SnCSi22 (P1)

SnCSi22 was derived from GeSi11 (C2; itself made from Si by substitution) by replacing Ge by Sn, then replacing 50% of the Sn by C in an ordered pattern.

How was it computed?
We optimised the atoms and lattice with plane-wave r2SCAN in VASP. We then ran the hybrid HSE06@PBE (GPAW) on the result.

Computing times, on virtual CPUs of a shared server
Method | k-points | One run
r2SCAN (VASP) | 4×3×3 | not given
r2SCAN (GPAW) | 4×3×3 | 17 min on 8 CPUs
mBJ (VASP) | 4×3×3 | not given
HSE06@PBE (GPAW) | 2×2×2 | 3.1 min on 4 CPUs
One run is the wall time to compute the 24-atom cell from scratch, at fixed geometry with those k-points, plus any analysis of its bands, orbitals and charges, which differs between methods.

The formation energy's elemental references include diamond-cubic C.

Where are the atoms?
The crystal is triclinic, P1 (No. 1), with a = 6.594 Å, b = 8.520 Å, c = 9.334 Å, α = 68.6°, β = 90.0°, γ = 75.0°. Its sites are Si (0.282, 0.709, 0.999), (0.730, 0.278, 0.504), (0.090, 0.236, 0.835), (0.578, 0.762, 0.335), (0.822, 0.513, 0.325), (0.344, 0.981, 0.838), (0.497, 0.496, 0.788), (0.007, 0.004, 0.227), (0.258, 0.747, 0.240), (0.743, 0.253, 0.763), (0.421, 0.290, 0.141), (0.916, 0.726, 0.680), (0.177, 0.487, 0.675), (0.659, 0.017, 0.161), (0.785, 0.497, 0.075), (0.360, 0.005, 0.582), (0.079, 0.265, 0.074), (0.582, 0.739, 0.595), (0.163, 0.506, 0.414), (0.673, 0.991, 0.921), (0.920, 0.731, 0.927), (0.417, 0.265, 0.404); C (0.497, 0.499, 0.000); Sn (0.998, 0.002, 0.500).

What does the calculation predict?
Property | r2SCAN | HSE06@PBE
Band gap (eV) | 0.60 | 0.97
Formation energy (eV/atom) | 0.072 | n/a
Volume per atom (Å³) | 19.55 | n/a

In r2SCAN the gap is nearly direct in this ordered cell; the valence edge is mainly Si p; the conduction edge is mainly Si s and Si p. LDA in the program VASP disagrees on the band gap, giving 0.28 eV. The tight-binding model GFN1-xTB disagrees on the volume per atom, giving 21.11 Å³.

What is known of its stability?
At 0 K, the machine-learned potential MACE-MPA-0 finds no imaginary vibration in a supercell of 48 atoms. In r2SCAN it is unstable against its elements.